Relaxed structures: Ba2CaRuO6

In Ba2CaRuO6, one O atom in 18 (site 2 of 2) was replaced by F or S. All runs used one cell of 30 atoms, in which the atoms and the lattice relaxed.

Ba2CaRuO6 (I4/m), spin-polarized, not the ground state, relaxed in HSE06:
{"group": "I4/m", "cell": {"a": 5.844, "c": 8.457}, "sites": [["Ba", "4d", 0, 0.5, 0.25], ["Ca", "2a", 0, 0, 0], ["O", "4e", 0, 0, 0.2697], ["O", "8h", 0.2005, 0.2508, 0.5], ["Ru", "2b", 0, 0, 0.5]]}

F substituting for O (site 2 of 2) in Ba2CaRuO6 (I4/m), 1 in 18, spin-polarized, not the ground state, relaxed in PBEsol:
30
Lattice="0.0146 5.8526 0 5.8703 0.0146 0 2.9425 2.9336 -12.4861" pbc="T T T"
O 5.859 5.841 -10.586
Ba 5.884 2.943 -10.318
O 2.962 2.955 -10.25
Ba 2.946 5.873 -10.271
O 7.393 7.528 -8.353
Ru 2.947 2.938 -8.32
O 4.385 4.208 -8.314
O 7.549 4.385 -8.322
Ca 5.885 5.868 -8.309
O 4.225 7.354 -8.322
O 2.934 2.928 -6.412
Ba 5.883 2.942 -6.25
Ba 2.955 5.861 -6.236
O 5.876 5.862 -6.074
O 1.443 1.274 -4.172
O 4.607 1.452 -4.165
Ca 2.943 2.935 -4.177
O 1.282 4.42 -4.164
Ru 5.89 5.872 -4.166
O 4.45 4.594 -4.134
Ba 5.874 2.954 -2.215
Ba 2.956 5.862 -2.168
O 5.905 5.889 -2.236
O 2.916 2.908 -1.9
O 4.005 1.347 0
F 1.261 1.799 0
Ru 3.038 2.996 0
O 4.564 4.032 0
O 1.849 4.492 0
Ca 5.86 5.833 0

F substituting for O (site 2 of 2) in Ba2CaRuO6 (I4/m), 1 in 18, spin-polarized, not the ground state, relaxed in r2SCAN (doubtful):
30
Lattice="0.0198 5.9046 0 5.9177 0.0198 0 2.9687 2.9622 -12.5521" pbc="T T T"
O 5.91 5.898 -10.647
Ba 5.935 2.974 -10.378
O 2.989 2.985 -10.299
Ba 2.978 5.925 -10.343
Ru 2.975 2.968 -8.365
O 4.382 4.287 -8.36
O 7.579 4.384 -8.369
Ca 5.94 5.926 -8.354
O 4.304 7.471 -8.37
O 7.503 7.565 -8.397
O 2.963 2.957 -6.453
Ba 5.933 2.975 -6.282
Ba 2.984 5.917 -6.271
O 5.932 5.919 -6.099
O 1.413 1.325 -4.192
O 4.61 1.422 -4.183
Ca 2.971 2.964 -4.198
O 1.335 4.508 -4.182
O 4.534 4.603 -4.155
Ru 5.944 5.93 -4.187
O 5.958 5.947 -2.253
Ba 5.927 2.983 -2.209
Ba 2.986 5.916 -2.174
O 2.942 2.935 -1.905
O 4.092 1.417 0
F 1.323 1.751 0
Ru 3.057 3.027 0
O 4.542 4.127 0
O 1.811 4.48 0
Ca 5.907 5.887 0

F substituting for O (site 2 of 2) in Ba2CaRuO6 (I4/m), 1 in 18, spin-polarized, not the ground state, relaxed in HSE06:
30
Lattice="0.0477 5.8981 0 5.9194 0.0478 0 2.9836 2.9729 -12.4979" pbc="T T T"
O 5.945 5.924 -10.585
Ba 5.949 2.996 -10.371
Ba 3.001 5.936 -10.31
O 3.003 2.996 -10.206
O 7.508 7.625 -8.354
Ru 2.991 2.979 -8.323
O 4.437 4.268 -8.317
O 7.663 4.428 -8.298
Ca 5.969 5.947 -8.338
O 4.279 7.472 -8.3
O 2.977 2.969 -6.445
Ba 5.951 3 -6.265
Ba 3.015 5.925 -6.233
O 5.96 5.942 -6.053
O 1.454 1.295 -4.181
O 4.68 1.455 -4.2
Ca 2.985 2.974 -4.16
O 1.295 4.499 -4.198
Ru 5.974 5.952 -4.175
O 4.524 4.652 -4.144
O 5.987 5.968 -2.292
Ba 5.937 3.011 -2.188
Ba 3.013 5.921 -2.127
O 2.961 2.951 -1.913
O 4.11 1.417 0
F 1.331 1.755 0
Ru 3.078 3.04 0
O 4.562 4.133 0
O 1.825 4.504 0
Ca 5.93 5.902 0

S substituting for O (site 2 of 2) in Ba2CaRuO6 (I4/m), 1 in 18, spin-polarized, not the ground state, relaxed in PBEsol (doubtful):
30
Lattice="0.101 5.9219 0 5.9694 0.1008 0 3.0352 3.0113 -12.517" pbc="T T T"
O 6.29 6.144 -10.589
Ba 6.015 3.082 -10.329
O 2.923 2.915 -10.218
Ba 2.973 5.995 -10.123
O 4.413 4.343 -8.373
Ru 2.982 3.005 -8.311
O 7.643 4.499 -8.308
Ca 6.015 6.028 -8.328
O 4.395 7.537 -8.301
O 7.626 7.704 -8.23
O 3.028 3.041 -6.418
Ba 5.951 3.062 -6.29
Ba 3.017 5.972 -6.227
O 6.063 6.052 -6.099
O 4.59 4.693 -4.287
O 4.608 1.488 -4.209
Ca 2.979 3.017 -4.189
O 1.36 4.526 -4.216
Ru 6.017 6.016 -4.206
O 1.378 1.332 -4.144
Ba 5.907 3.084 -2.394
O 5.958 5.926 -2.299
Ba 3.081 5.993 -2.188
O 3.255 3.133 -1.928
O 4.19 1.43 0
S 1.355 1.886 0
Ru 3.295 3.098 0
O 4.937 3.994 0
O 2.223 4.676 0
Ca 6.046 5.816 0

S substituting for O (site 2 of 2) in Ba2CaRuO6 (I4/m), 1 in 18, spin-polarized, not the ground state, relaxed in r2SCAN (doubtful):
30
Lattice="0.124 5.9843 0 6.0239 0.1241 0 3.0739 3.0542 -12.6103" pbc="T T T"
O 6.38 6.258 -10.668
Ba 6.06 3.125 -10.359
O 2.961 2.958 -10.278
Ba 3.046 6.072 -10.198
Ru 3.026 3.048 -8.367
O 4.469 4.416 -8.431
O 7.732 4.558 -8.366
Ca 6.106 6.115 -8.39
O 4.483 7.654 -8.367
O 7.746 7.805 -8.283
O 3.075 3.081 -6.476
Ba 6.033 3.118 -6.33
Ba 3.083 6.048 -6.281
O 6.149 6.135 -6.135
O 4.672 4.751 -4.327
O 1.395 1.362 -4.18
O 4.658 1.504 -4.245
Ca 3.032 3.061 -4.221
O 1.409 4.6 -4.243
Ru 6.1 6.102 -4.243
Ba 5.996 3.142 -2.412
O 6.034 6.012 -2.332
Ba 3.11 6.055 -2.251
O 3.306 3.203 -1.942
O 4.186 1.497 0
S 1.4 1.844 0
Ru 3.348 3.177 0
O 4.953 4.092 0
O 2.15 4.619 0
Ca 6.082 5.916 0

S substituting for O (site 2 of 2) in Ba2CaRuO6 (I4/m), 1 in 18, spin-polarized, not the ground state, relaxed in HSE06 (doubtful):
30
Lattice="0.1631 5.9693 0 6.0442 0.1629 0 3.1036 3.0661 -12.5601" pbc="T T T"
O 6.464 6.278 -10.615
Ba 6.094 3.15 -10.352
O 2.996 2.959 -10.198
Ba 3.087 6.077 -10.177
O 4.527 4.412 -8.404
Ca 6.162 6.139 -8.372
Ru 3.055 3.06 -8.33
O 7.842 4.605 -8.304
O 4.502 7.65 -8.315
O 7.81 7.865 -8.239
O 3.132 3.083 -6.466
Ba 6.056 3.153 -6.301
Ba 3.116 6.056 -6.259
O 6.235 6.149 -6.094
O 4.739 1.539 -4.256
O 4.706 4.799 -4.321
O 1.423 1.346 -4.156
Ca 3.059 3.073 -4.189
O 1.398 4.584 -4.245
Ru 6.158 6.127 -4.23
Ba 6.028 3.174 -2.384
O 6.1 6.025 -2.363
Ba 3.154 6.054 -2.208
O 3.361 3.212 -1.945
O 4.199 1.529 0
S 1.437 1.837 0
Ru 3.389 3.197 0
O 4.933 4.181 0
O 2.149 4.575 0
Ca 6.147 5.954 0
